Trigonal Ba2CaZn3O3S3 from first principles

This crystal was modelled from BaZnOS (P3m1) by replacing 33.3% of the Ba by Ca in an ordered pattern.

How was it computed?
HSE06: hybrid DFT (our DFT code), gave the structure
G0W0@HSE06: many-body GW (VASP), at the HSE06 geometry
r2SCAN: meta-GGA DFT (our DFT code), relaxed for itself

Computing times, on virtual CPUs of a shared AMD EPYC server
Method | k-points | One run
HSE06 (our DFT code) | 5×5×5 | 69 s on 4 CPUs
r2SCAN (our DFT code) | 5×5×5 | 80 s on 1 CPU
r2SCAN+D3(BJ)-ATM (our DFT code) | 5×5×5 | 49 s on 1 CPU
LC-ωPBE (our DFT code) | 3×3×3 | 89 s on 1 CPU
G0W0@HSE06 (VASP) | 2×2×2 | not given
evGW@r2SCAN (VASP) | 2×2×2 | not given
One run is the wall time to compute the 12-atom cell from scratch, at fixed geometry with those k-points, plus any analysis of its bands, orbitals and charges, which differs between methods. Semilocal runs correct the energies, forces and stresses of LC-ωPBE (our DFT code) for a coarse k-mesh, and a single run's time leaves them out.

The G0W0@HSE06 gap is rough, as its basis and k-mesh aren't fully converged. The formation energy's elemental references include the S8 molecule.

Where are the atoms?
data_Ba2CaZn3O3S3
_symmetry_space_group_name_H-M 'R3'
_symmetry_Int_Tables_number 146
_cell_length_a 6.816
_cell_length_b 6.816
_cell_length_c 17.922
_cell_angle_alpha 90
_cell_angle_beta 90
_cell_angle_gamma 120
loop_
_atom_site_label
_atom_site_fract_x
_atom_site_fract_y
_atom_site_fract_z
O1 0.0034 0.3014 0.0489
S1 0.6591 0.0046 0.2033
Zn1 0.0032 0.3174 0.1548
Ca1 0 0 0.9981
Ba1 0 0 0.6727
Ba2 0 0 0.3356

What does the calculation predict?
Band gap (eV): HSE06 gives 3.63, G0W0@HSE06 gives 4.33, r2SCAN gives 3.00
Formation energy (eV/atom): HSE06 gives −1.904, r2SCAN gives −2.014
Volume per atom (Å³): HSE06 gives 20.03, r2SCAN gives 19.84
Harmonic-mean electron mass (m_e): r2SCAN gives 0.265

In HSE06 the gap is direct in this ordered cell. evGW@r2SCAN tends to overestimate gaps. The self-consistent evGW@r2SCAN in the program VASP gives a band gap of 4.49 eV. LC-ωPBE typically makes a semiconductor's gap 4.5 eV too wide. The hybrid LC-ωPBE in our DFT code disagrees on the band gap, giving 8.66 eV.

What is known of its stability?
At 0 K, HSE06 finds no imaginary vibration at the zone centre.